LuZrNO2 (Imma)

This crystal was modelled from LuTiNO2 (Imma; itself made from LaTiNO2 by substitution) by replacing Ti by Zr.

How was it computed?
The geometry is from r2SCAN (VASP, 520 eV cutoff) under symmetry constraints. Single-point runs followed with the hybrid HSE06 (VASP). Values from PBEsol (VASP) follow a separate relaxation.

Computing times, on virtual CPUs of a shared Intel Xeon server
Method | k-points | One run
r2SCAN (VASP) | 7×7×7 | 5 min on 4 CPUs
PBEsol (VASP) | 7×7×7 | 4 min on 2 CPUs
HSE06 (VASP) | 3×3×3 | 13 min on 16 CPUs
B1WC (VASP) | 3×3×3 | 9.6 min on 16 CPUs
One run is the wall time to compute the 10-atom cell from scratch, at fixed geometry with those k-points, plus any analysis of its bands, orbitals and charges, which differs between methods. Semilocal runs correct the energies, forces and stresses of HSE06 (VASP) and B1WC (VASP) for a coarse k-mesh, and a single run's time leaves them out.

A machine-learned potential finds that this structure, once disturbed, distorts and gains at least 141 meV per atom. Optical values are for the mean permittivity over polarisations, from direct transitions, broadened by 0.1 eV or more, and lack excitons, local fields and phonons. They have a k-mesh of their own (10×10×10), which can leave them a few per cent off. For HSE06 they come from the transitions of r2SCAN, all moved by the difference between the direct gaps, which can jump by a few tenths of an eV where that gap changes its k-point or its bands. The onset of absorption is not the band gap. In tests on known crystals, it was typically 23% too low in PBEsol and 8% too low in r2SCAN, but 9% too high with the hybrid HSE06. In tests on transparent crystals, the index at 589 nm was typically 11% too high in PBEsol and 6% too high in r2SCAN, and 3 or 4% off with the hybrid HSE06. The HSE06 k-mesh is coarse, which can put its gap about 0.05 eV off.

Where are the atoms?
data_LuZrNO2
_symmetry_space_group_name_H-M 'Imma'
_symmetry_Int_Tables_number 74
_cell_length_a 5.665
_cell_length_b 8.216
_cell_length_c 5.583
_cell_angle_alpha 90
_cell_angle_beta 90
_cell_angle_gamma 90
loop_
_atom_site_label
_atom_site_fract_x
_atom_site_fract_y
_atom_site_fract_z
N1 0 0.25 0.6361
O1 0.25 0.0817 0.25
Zr1 0 0 0.5
Lu1 0 0.25 0.0302

Lu has 1 N at 2.20 and 4 O at 2.33 Å; Zr has 2 N at 2.19 and 4 O at 2.10 Å.

What is known of its stability?
At 0 K, the machine-learned potential MACE-MPA-0 finds it unstable against strain.

What does the calculation predict?
Property | r2SCAN | HSE06 | PBEsol
Band gap (eV) | 0.97 | 1.57 | 0.54
Formation energy (eV/atom) | −2.922 | n/a | −2.714
Volume per atom (Å³) | 13.00 | n/a | 12.79
Onset of strong absorption (10 per μm), in eV | 2.99 | 3.46 | 2.62
Reflectance at 589 nm (%) | 21.4 | 19.4 | 25.6
Refractive index at 589 nm | 2.72 | 2.57 | 3.04

In r2SCAN the gap is direct; the valence edge is mainly N p.